Relaxed structures: MgAg6Zn

One point defect at a time was put into MgAg6Zn: Zn-on-Mg antisite; Ag vacancy (next to 8 Ag and 4 Zn); Mg interstitial. The perfect cell has 32 atoms. Its lattice was held, and the atoms relaxed.

MgAg6Zn (P4/mmm), relaxed in r2SCAN (VASP):
{"group": "P4/mmm", "cell": {"a": 4.114, "c": 8.011}, "sites": [["Ag", "1c", 0.5, 0.5, 0], ["Ag", "1d", 0.5, 0.5, 0.5], ["Ag", "4i", 0, 0.5, 0.2446], ["Mg", "1b", 0, 0, 0.5], ["Zn", "1a", 0, 0, 0]]}

MgAg6Zn (P4/mmm), relaxed in PBEsol (VASP):
{"group": "P4/mmm", "cell": {"a": 4.074, "c": 7.922}, "sites": [["Ag", "1c", 0.5, 0.5, 0], ["Ag", "1d", 0.5, 0.5, 0.5], ["Ag", "4i", 0, 0.5, 0.2444], ["Mg", "1b", 0, 0, 0.5], ["Zn", "1a", 0, 0, 0]]}

A neutral Zn-on-Mg antisite in MgAg6Zn (P4/mmm), 32-atom cell, relaxed in r2SCAN (VASP):
{"group": "I4/mmm", "cell": {"a": 8.228, "c": 16.022}, "sites": [["Ag", "8f", 0.25, 0.25, 0.25], ["Ag", "8h", 0.247, 0.247, 0], ["Ag", "16n", 0, 0.2474, 0.1271], ["Ag", "16n", 0, 0.2513, 0.3732], ["Mg", "2b", 0, 0, 0.5], ["Mg", "4c", 0, 0.5, 0], ["Zn", "2a", 0, 0, 0], ["Zn", "4d", 0, 0.5, 0.25], ["Zn", "4e", 0, 0, 0.2528]]}

A neutral Zn-on-Mg antisite in MgAg6Zn (P4/mmm), 32-atom cell, relaxed in PBEsol (VASP):
{"group": "I4/mmm", "cell": {"a": 8.149, "c": 15.845}, "sites": [["Ag", "8f", 0.25, 0.25, 0.25], ["Ag", "8h", 0.2474, 0.2474, 0], ["Ag", "16n", 0, 0.2474, 0.127], ["Ag", "16n", 0, 0.251, 0.3727], ["Mg", "2b", 0, 0, 0.5], ["Mg", "4c", 0, 0.5, 0], ["Zn", "2a", 0, 0, 0], ["Zn", "4d", 0, 0.5, 0.25], ["Zn", "4e", 0, 0, 0.2516]]}

A neutral Ag vacancy (next to 8 Ag and 4 Zn) in MgAg6Zn (P4/mmm), 32-atom cell, relaxed in r2SCAN (VASP):
{"group": "I4/mmm", "cell": {"a": 8.228, "c": 16.022}, "sites": [["Ag", "2a", 0, 0, 0], ["Ag", "4c", 0, 0.5, 0], ["Ag", "4d", 0, 0.5, 0.25], ["Ag", "4e", 0, 0, 0.2508], ["Ag", "16n", 0, 0.2449, 0.3815], ["Ag", "16n", 0, 0.2509, 0.1224], ["Mg", "8f", 0.25, 0.25, 0.25], ["Zn", "8h", 0.2477, 0.2477, 0.5]]}

A neutral Ag vacancy (next to 8 Ag and 4 Zn) in MgAg6Zn (P4/mmm), 32-atom cell, relaxed in PBEsol (VASP):
{"group": "I4/mmm", "cell": {"a": 8.149, "c": 15.845}, "sites": [["Ag", "2a", 0, 0, 0], ["Ag", "4c", 0, 0.5, 0], ["Ag", "4d", 0, 0.5, 0.25], ["Ag", "4e", 0, 0, 0.2507], ["Ag", "16n", 0, 0.2449, 0.3816], ["Ag", "16n", 0, 0.251, 0.1223], ["Mg", "8f", 0.25, 0.25, 0.25], ["Zn", "8h", 0.249, 0.249, 0.5]]}

A neutral Mg interstitial in MgAg6Zn (P4/mmm), 32-atom cell, relaxed in r2SCAN (VASP):
{"group": "Immm", "cell": {"a": 8.228, "b": 8.228, "c": 16.022}, "sites": [["Ag", "8k", 0.25, 0.25, 0.25], ["Ag", "8l", 0, 0.2551, 0.3723], ["Ag", "8l", 0, 0.2752, 0.1374], ["Ag", "8m", 0.2334, 0, 0.1129], ["Ag", "8m", 0.2407, 0, 0.3718], ["Ag", "8n", 0.2233, 0.2312, 0.5], ["Mg", "2d", 0, 0.5, 0], ["Mg", "4i", 0, 0, 0.246], ["Mg", "4j", 0, 0.5, 0.2618], ["Zn", "2b", 0, 0.5, 0.5], ["Zn", "2c", 0, 0, 0.5], ["Zn", "4g", 0, 0.1384, 0]]}

A neutral Mg interstitial in MgAg6Zn (P4/mmm), 32-atom cell, relaxed in PBEsol (VASP):
{"group": "Immm", "cell": {"a": 8.149, "b": 8.149, "c": 15.845}, "sites": [["Ag", "8k", 0.25, 0.25, 0.25], ["Ag", "8l", 0, 0.2541, 0.3724], ["Ag", "8l", 0, 0.2748, 0.1376], ["Ag", "8m", 0.2333, 0, 0.1125], ["Ag", "8m", 0.2414, 0, 0.3719], ["Ag", "8n", 0.2234, 0.2313, 0.5], ["Mg", "2d", 0, 0.5, 0], ["Mg", "4i", 0, 0, 0.2461], ["Mg", "4j", 0, 0.5, 0.2621], ["Zn", "2b", 0, 0.5, 0.5], ["Zn", "2c", 0, 0, 0.5], ["Zn", "4g", 0, 0.1384, 0]]}
